Relaxed structures: CaSiN2

In CaSiN2, one Si atom in 16 was replaced by Ge, Sb or Bi. All runs used one cell of 64 atoms, in which the atoms and the lattice relaxed.

Ge substituting for Si in CaSiN2 (I-42d), 1 in 16, relaxed in HSE06:
{"group": "I-4", "cell": {"a": 10.456, "c": 14.109}, "sites": [["Ca", "2c", 0, 0.5, 0.25], ["Ca", "2d", 0, 0.5, 0.75], ["Ca", "4e", 0, 0, 0.2517], ["Ca", "8g", 0.0025, 0.7485, 0.3741], ["Ca", "8g", 0.0027, 0.7474, 0.8731], ["Ca", "8g", 0.2482, 0.2493, 0.4932], ["Ge", "2a", 0, 0, 0], ["N", "8g", 0.0713, 0.6245, 0.563], ["N", "8g", 0.0716, 0.6239, 0.064], ["N", "8g", 0.0736, 0.1248, 0.5627], ["N", "8g", 0.0816, 0.1305, 0.0648], ["N", "8g", 0.1234, 0.3213, 0.6907], ["N", "8g", 0.1241, 0.8245, 0.1851], ["N", "8g", 0.1246, 0.3244, 0.1915], ["N", "8g", 0.1266, 0.8231, 0.6852], ["Si", "2b", 0, 0, 0.5], ["Si", "4f", 0, 0.5, 0.0005], ["Si", "8g", 0.0007, 0.2498, 0.6252], ["Si", "8g", 0.0025, 0.2518, 0.1262], ["Si", "8g", 0.2488, 0.7505, 0.2478]]}

Ge substituting for Si in CaSiN2 (I-42d), 1 in 16, relaxed in PBEsol:
{"group": "I-4", "cell": {"a": 10.483, "c": 13.925}, "sites": [["Ca", "2c", 0, 0.5, 0.25], ["Ca", "2d", 0, 0.5, 0.75], ["Ca", "4e", 0, 0, 0.2519], ["Ca", "8g", 0.0019, 0.7487, 0.3739], ["Ca", "8g", 0.0019, 0.7478, 0.8734], ["Ca", "8g", 0.248, 0.2491, 0.4945], ["Ge", "2a", 0, 0, 0], ["N", "8g", 0.0736, 0.6246, 0.5628], ["N", "8g", 0.074, 0.6239, 0.0641], ["N", "8g", 0.0753, 0.1247, 0.5629], ["N", "8g", 0.0833, 0.1308, 0.0648], ["N", "8g", 0.1236, 0.3236, 0.6902], ["N", "8g", 0.124, 0.8263, 0.1855], ["N", "8g", 0.1247, 0.3264, 0.1912], ["N", "8g", 0.1265, 0.8249, 0.6855], ["Si", "2b", 0, 0, 0.5], ["Si", "4f", 0, 0.5, 0.0005], ["Si", "8g", 0.0005, 0.2499, 0.6251], ["Si", "8g", 0.0021, 0.2519, 0.1262], ["Si", "8g", 0.2489, 0.7505, 0.2482]]}

Ge substituting for Si in CaSiN2 (I-42d), 1 in 16, relaxed in r2SCAN:
{"group": "I-4", "cell": {"a": 10.479, "c": 14.051}, "sites": [["Ca", "2c", 0, 0.5, 0.25], ["Ca", "2d", 0, 0.5, 0.75], ["Ca", "4e", 0, 0, 0.252], ["Ca", "8g", 0.0022, 0.7486, 0.3739], ["Ca", "8g", 0.0022, 0.7477, 0.8735], ["Ca", "8g", 0.248, 0.2491, 0.4939], ["Ge", "2a", 0, 0, 0], ["N", "8g", 0.0715, 0.6246, 0.5628], ["N", "8g", 0.0719, 0.6239, 0.0641], ["N", "8g", 0.0736, 0.1247, 0.5629], ["N", "8g", 0.0817, 0.1309, 0.0646], ["N", "8g", 0.1236, 0.3216, 0.6903], ["N", "8g", 0.124, 0.8246, 0.1854], ["N", "8g", 0.1246, 0.3245, 0.1914], ["N", "8g", 0.1266, 0.823, 0.6853], ["Si", "2b", 0, 0, 0.5], ["Si", "4f", 0, 0.5, 0.0006], ["Si", "8g", 0.0006, 0.2499, 0.6251], ["Si", "8g", 0.0023, 0.2519, 0.1263], ["Si", "8g", 0.2489, 0.7506, 0.248]]}

Sb substituting for Si in CaSiN2 (I-42d), 1 in 16, spin-polarized, relaxed in HSE06:
{"group": "I-4", "cell": {"a": 10.476, "c": 14.295}, "sites": [["Ca", "2c", 0, 0.5, 0.25], ["Ca", "2d", 0, 0.5, 0.75], ["Ca", "4e", 0, 0, 0.2604], ["Ca", "8g", 0.0073, 0.7444, 0.3698], ["Ca", "8g", 0.0077, 0.7443, 0.873], ["Ca", "8g", 0.242, 0.2455, 0.4815], ["N", "8g", 0.0672, 0.6234, 0.5638], ["N", "8g", 0.0693, 0.6209, 0.0677], ["N", "8g", 0.0739, 0.1231, 0.5646], ["N", "8g", 0.0962, 0.1492, 0.0632], ["N", "8g", 0.1201, 0.8273, 0.1821], ["N", "8g", 0.1215, 0.3179, 0.6955], ["N", "8g", 0.1225, 0.3257, 0.2009], ["N", "8g", 0.1296, 0.8214, 0.6807], ["Sb", "2a", 0, 0, 0], ["Si", "2b", 0, 0, 0.5], ["Si", "4f", 0, 0.5, 0.0017], ["Si", "8g", 0.0023, 0.2501, 0.6255], ["Si", "8g", 0.0072, 0.2568, 0.1285], ["Si", "8g", 0.2463, 0.752, 0.2435]]}

Sb substituting for Si in CaSiN2 (I-42d), 1 in 16, spin-polarized, relaxed in PBEsol:
{"group": "I-4", "cell": {"a": 10.502, "c": 14.119}, "sites": [["Ca", "2c", 0, 0.5, 0.25], ["Ca", "2d", 0, 0.5, 0.75], ["Ca", "4e", 0, 0, 0.2605], ["Ca", "8g", 0.0065, 0.7447, 0.3693], ["Ca", "8g", 0.0066, 0.745, 0.8734], ["Ca", "8g", 0.2415, 0.2451, 0.4828], ["N", "8g", 0.0698, 0.6234, 0.564], ["N", "8g", 0.0718, 0.6208, 0.0676], ["N", "8g", 0.0754, 0.1229, 0.5649], ["N", "8g", 0.0975, 0.1498, 0.063], ["N", "8g", 0.1201, 0.8289, 0.1825], ["N", "8g", 0.1219, 0.3204, 0.695], ["N", "8g", 0.1224, 0.3277, 0.2009], ["N", "8g", 0.1292, 0.8233, 0.6812], ["Sb", "2a", 0, 0, 0], ["Si", "2b", 0, 0, 0.5], ["Si", "4f", 0, 0.5, 0.0015], ["Si", "8g", 0.0021, 0.2502, 0.6256], ["Si", "8g", 0.0065, 0.2571, 0.1285], ["Si", "8g", 0.2466, 0.7519, 0.244]]}

Sb substituting for Si in CaSiN2 (I-42d), 1 in 16, spin-polarized, relaxed in r2SCAN:
{"group": "I-4", "cell": {"a": 10.503, "c": 14.233}, "sites": [["Ca", "2c", 0, 0.5, 0.25], ["Ca", "2d", 0, 0.5, 0.75], ["Ca", "4e", 0, 0, 0.2607], ["Ca", "8g", 0.0069, 0.7445, 0.3695], ["Ca", "8g", 0.007, 0.7448, 0.8737], ["Ca", "8g", 0.2413, 0.2451, 0.4821], ["N", "8g", 0.0676, 0.6235, 0.5637], ["N", "8g", 0.0697, 0.6207, 0.0678], ["N", "8g", 0.0737, 0.123, 0.5647], ["N", "8g", 0.0961, 0.1503, 0.0625], ["N", "8g", 0.12, 0.8272, 0.1825], ["N", "8g", 0.1219, 0.3183, 0.6949], ["N", "8g", 0.1224, 0.3259, 0.2008], ["N", "8g", 0.1294, 0.8213, 0.6811], ["Sb", "2a", 0, 0, 0], ["Si", "2b", 0, 0, 0.5], ["Si", "4f", 0, 0.5, 0.0017], ["Si", "8g", 0.0022, 0.2502, 0.6255], ["Si", "8g", 0.0069, 0.2571, 0.1285], ["Si", "8g", 0.2465, 0.7519, 0.2439]]}

Bi substituting for Si in CaSiN2 (I-42d), 1 in 16, spin-polarized, relaxed in HSE06:
{"group": "I-4", "cell": {"a": 10.46, "c": 14.452}, "sites": [["Bi", "2a", 0, 0, 0], ["Ca", "2c", 0, 0.5, 0.25], ["Ca", "2d", 0, 0.5, 0.75], ["Ca", "4e", 0, 0, 0.2585], ["Ca", "8g", 0.0075, 0.7438, 0.3715], ["Ca", "8g", 0.0088, 0.7407, 0.8665], ["Ca", "8g", 0.2434, 0.2476, 0.4801], ["N", "8g", 0.0658, 0.6236, 0.5642], ["N", "8g", 0.0667, 0.6216, 0.0679], ["N", "8g", 0.0741, 0.1237, 0.5641], ["N", "8g", 0.1055, 0.1491, 0.0722], ["N", "8g", 0.1185, 0.3153, 0.6989], ["N", "8g", 0.1194, 0.8277, 0.1801], ["N", "8g", 0.1237, 0.3283, 0.2028], ["N", "8g", 0.1307, 0.8217, 0.6802], ["Si", "2b", 0, 0, 0.5], ["Si", "4f", 0, 0.5, 0.0016], ["Si", "8g", 0.0019, 0.2493, 0.6258], ["Si", "8g", 0.0099, 0.2576, 0.1303], ["Si", "8g", 0.2447, 0.7523, 0.2421]]}

Bi substituting for Si in CaSiN2 (I-42d), 1 in 16, spin-polarized, relaxed in PBEsol:
{"group": "I-4", "cell": {"a": 10.486, "c": 14.279}, "sites": [["Bi", "2a", 0, 0, 0], ["Ca", "2c", 0, 0.5, 0.25], ["Ca", "2d", 0, 0.5, 0.75], ["Ca", "4e", 0, 0, 0.2584], ["Ca", "8g", 0.0066, 0.7442, 0.371], ["Ca", "8g", 0.0078, 0.7413, 0.8667], ["Ca", "8g", 0.2429, 0.2472, 0.4814], ["N", "8g", 0.0684, 0.6236, 0.5642], ["N", "8g", 0.0693, 0.6215, 0.068], ["N", "8g", 0.0756, 0.1236, 0.5643], ["N", "8g", 0.1071, 0.1496, 0.0728], ["N", "8g", 0.1187, 0.3178, 0.6987], ["N", "8g", 0.1195, 0.8292, 0.1805], ["N", "8g", 0.1236, 0.3303, 0.2028], ["N", "8g", 0.1303, 0.8235, 0.6807], ["Si", "2b", 0, 0, 0.5], ["Si", "4f", 0, 0.5, 0.0015], ["Si", "8g", 0.0018, 0.2494, 0.6258], ["Si", "8g", 0.0092, 0.2578, 0.1304], ["Si", "8g", 0.2452, 0.7523, 0.2426]]}

Bi substituting for Si in CaSiN2 (I-42d), 1 in 16, spin-polarized, relaxed in r2SCAN:
{"group": "I-4", "cell": {"a": 10.485, "c": 14.4}, "sites": [["Bi", "2a", 0, 0, 0], ["Ca", "2c", 0, 0.5, 0.25], ["Ca", "2d", 0, 0.5, 0.75], ["Ca", "4e", 0, 0, 0.2587], ["Ca", "8g", 0.0072, 0.7439, 0.3713], ["Ca", "8g", 0.0083, 0.7408, 0.867], ["Ca", "8g", 0.2427, 0.2473, 0.4805], ["N", "8g", 0.0659, 0.6237, 0.564], ["N", "8g", 0.0669, 0.6215, 0.068], ["N", "8g", 0.074, 0.1235, 0.5642], ["N", "8g", 0.106, 0.15, 0.0723], ["N", "8g", 0.1187, 0.3156, 0.6987], ["N", "8g", 0.1193, 0.8276, 0.1803], ["N", "8g", 0.1236, 0.3285, 0.2029], ["N", "8g", 0.1306, 0.8216, 0.6804], ["Si", "2b", 0, 0, 0.5], ["Si", "4f", 0, 0.5, 0.0016], ["Si", "8g", 0.0019, 0.2493, 0.6258], ["Si", "8g", 0.0098, 0.2578, 0.1303], ["Si", "8g", 0.2448, 0.7523, 0.2423]]}
